Relaxed structures: InGa5PSb5

In InGa5PSb5, every Sb atom was replaced by As or Bi. Each began in the structure of InGa5PSb5, and the atoms and the lattice relaxed within its symmetry.

InGa5PSb5 (Pmm2), relaxed in r2SCAN (our DFT code):
{"group": "Pmm2", "cell": {"a": 4.301, "b": 4.303, "c": 18.324}, "sites": [["Ga", "1a", 0, 0, 0.0211], ["Ga", "1a", 0, 0, 0.3249], ["Ga", "1a", 0, 0, 0.6617], ["Ga", "1d", 0.5, 0.5, 0.1572], ["Ga", "1d", 0.5, 0.5, 0.4932], ["In", "1d", 0.5, 0.5, 0.8418], ["P", "1c", 0.5, 0, 0.0893], ["Sb", "1b", 0, 0.5, 0.2411], ["Sb", "1b", 0, 0.5, 0.5774], ["Sb", "1b", 0, 0.5, 0.9378], ["Sb", "1c", 0.5, 0, 0.4091], ["Sb", "1c", 0.5, 0, 0.7453]]}

InGa5PSb5 (Pmm2), relaxed in LDA (CP2K):
{"group": "Pmm2", "cell": {"a": 4.251, "b": 4.253, "c": 18.092}, "sites": [["Ga", "1a", 0, 0, 0.3381], ["Ga", "1a", 0, 0, 0.6752], ["Ga", "1a", 0, 0, 0.9788], ["Ga", "1d", 0.5, 0.5, 0.5067], ["Ga", "1d", 0.5, 0.5, 0.8429], ["In", "1d", 0.5, 0.5, 0.158], ["P", "1b", 0, 0.5, 0.9108], ["Sb", "1b", 0, 0.5, 0.2545], ["Sb", "1b", 0, 0.5, 0.591], ["Sb", "1c", 0.5, 0, 0.0623], ["Sb", "1c", 0.5, 0, 0.4225], ["Sb", "1c", 0.5, 0, 0.7591]]}

InGa5PAs5 (Pmm2), relaxed in r2SCAN (our DFT code):
{"group": "Pmm2", "cell": {"a": 4.029, "b": 4.029, "c": 17.151}, "sites": [["As", "1b", 0, 0.5, 0.2484], ["As", "1b", 0, 0.5, 0.5768], ["As", "1b", 0, 0.5, 0.9319], ["As", "1c", 0.5, 0, 0.4125], ["As", "1c", 0.5, 0, 0.7405], ["Ga", "1a", 0, 0, 0.0132], ["Ga", "1a", 0, 0, 0.3304], ["Ga", "1a", 0, 0, 0.6591], ["Ga", "1d", 0.5, 0.5, 0.1664], ["Ga", "1d", 0.5, 0.5, 0.4947], ["In", "1d", 0.5, 0.5, 0.8363], ["P", "1c", 0.5, 0, 0.0899]]}

InGa5PAs5 (Pmm2), relaxed in PBEsol (our DFT code):
{"group": "Pmm2", "cell": {"a": 4.023, "b": 4.023, "c": 17.1}, "sites": [["As", "1b", 0, 0.5, 0.2482], ["As", "1b", 0, 0.5, 0.5769], ["As", "1b", 0, 0.5, 0.9319], ["As", "1c", 0.5, 0, 0.4125], ["As", "1c", 0.5, 0, 0.7408], ["Ga", "1a", 0, 0, 0.0133], ["Ga", "1a", 0, 0, 0.3303], ["Ga", "1a", 0, 0, 0.6593], ["Ga", "1d", 0.5, 0.5, 0.166], ["Ga", "1d", 0.5, 0.5, 0.4947], ["In", "1d", 0.5, 0.5, 0.8364], ["P", "1c", 0.5, 0, 0.0897]]}

InGa5PAs5 (Pmm2), relaxed in LDA (CP2K):
{"group": "Pmm2", "cell": {"a": 3.996, "b": 3.997, "c": 16.99}, "sites": [["As", "1b", 0, 0.5, 0.2482], ["As", "1b", 0, 0.5, 0.5769], ["As", "1b", 0, 0.5, 0.9319], ["As", "1c", 0.5, 0, 0.4125], ["As", "1c", 0.5, 0, 0.7408], ["Ga", "1a", 0, 0, 0.0133], ["Ga", "1a", 0, 0, 0.3303], ["Ga", "1a", 0, 0, 0.6593], ["Ga", "1d", 0.5, 0.5, 0.166], ["Ga", "1d", 0.5, 0.5, 0.4947], ["In", "1d", 0.5, 0.5, 0.8364], ["P", "1c", 0.5, 0, 0.0897]]}

InGa5PBi5 (Pmm2), relaxed in PBEsol (our DFT code):
{"group": "Pmm2", "cell": {"a": 4.393, "b": 4.41, "c": 18.869}, "sites": [["Bi", "1b", 0, 0.5, 0.2523], ["Bi", "1b", 0, 0.5, 0.5933], ["Bi", "1c", 0.5, 0, 0.0588], ["Bi", "1c", 0.5, 0, 0.4227], ["Bi", "1c", 0.5, 0, 0.763], ["Ga", "1a", 0, 0, 0.3367], ["Ga", "1a", 0, 0, 0.6785], ["Ga", "1a", 0, 0, 0.9739], ["Ga", "1d", 0.5, 0.5, 0.5078], ["Ga", "1d", 0.5, 0.5, 0.8477], ["In", "1d", 0.5, 0.5, 0.1543], ["P", "1b", 0, 0.5, 0.9109]]}

InGa5PBi5 (Pmm2), relaxed in LDA (CP2K):
{"group": "Pmm2", "cell": {"a": 4.353, "b": 4.362, "c": 18.61}, "sites": [["Bi", "1b", 0, 0.5, 0.2524], ["Bi", "1b", 0, 0.5, 0.5929], ["Bi", "1c", 0.5, 0, 0.0594], ["Bi", "1c", 0.5, 0, 0.4226], ["Bi", "1c", 0.5, 0, 0.7624], ["Ga", "1a", 0, 0, 0.3369], ["Ga", "1a", 0, 0, 0.6781], ["Ga", "1a", 0, 0, 0.9748], ["Ga", "1d", 0.5, 0.5, 0.5077], ["Ga", "1d", 0.5, 0.5, 0.847], ["In", "1d", 0.5, 0.5, 0.1549], ["P", "1b", 0, 0.5, 0.9108]]}

InGa5PAs5 (Pmm2), held on the lattice of InGa5PSb5, relaxed in r2SCAN (our DFT code):
{"group": "Pmm2", "cell": {"a": 4.305, "b": 4.306, "c": 18.292}, "sites": [["As", "1b", 0, 0.5, 0.2482], ["As", "1b", 0, 0.5, 0.5775], ["As", "1b", 0, 0.5, 0.9306], ["As", "1c", 0.5, 0, 0.4127], ["As", "1c", 0.5, 0, 0.7418], ["Ga", "1a", 0, 0, 0.0121], ["Ga", "1a", 0, 0, 0.3304], ["Ga", "1a", 0, 0, 0.66], ["Ga", "1d", 0.5, 0.5, 0.1662], ["Ga", "1d", 0.5, 0.5, 0.4951], ["In", "1d", 0.5, 0.5, 0.8363], ["P", "1c", 0.5, 0, 0.0892]]}

InGa5PAs5 (Pmm2), held on the lattice of InGa5PSb5, relaxed in PBEsol (our DFT code):
{"group": "Pmm2", "cell": {"a": 4.289, "b": 4.294, "c": 18.213}, "sites": [["As", "1b", 0, 0.5, 0.258], ["As", "1b", 0, 0.5, 0.5874], ["As", "1c", 0.5, 0, 0.0694], ["As", "1c", 0.5, 0, 0.4225], ["As", "1c", 0.5, 0, 0.752], ["Ga", "1a", 0, 0, 0.3398], ["Ga", "1a", 0, 0, 0.6698], ["Ga", "1a", 0, 0, 0.9878], ["Ga", "1d", 0.5, 0.5, 0.5049], ["Ga", "1d", 0.5, 0.5, 0.8341], ["In", "1d", 0.5, 0.5, 0.1635], ["P", "1b", 0, 0.5, 0.9109]]}

InGa5PAs5 (Pmm2), held on the lattice of InGa5PSb5, relaxed in LDA (CP2K):
{"group": "Pmm2", "cell": {"a": 4.255, "b": 4.259, "c": 18.054}, "sites": [["As", "1b", 0, 0.5, 0.2579], ["As", "1b", 0, 0.5, 0.5873], ["As", "1c", 0.5, 0, 0.0694], ["As", "1c", 0.5, 0, 0.4224], ["As", "1c", 0.5, 0, 0.752], ["Ga", "1a", 0, 0, 0.3398], ["Ga", "1a", 0, 0, 0.6698], ["Ga", "1a", 0, 0, 0.9878], ["Ga", "1d", 0.5, 0.5, 0.5049], ["Ga", "1d", 0.5, 0.5, 0.8341], ["In", "1d", 0.5, 0.5, 0.1635], ["P", "1b", 0, 0.5, 0.9109]]}
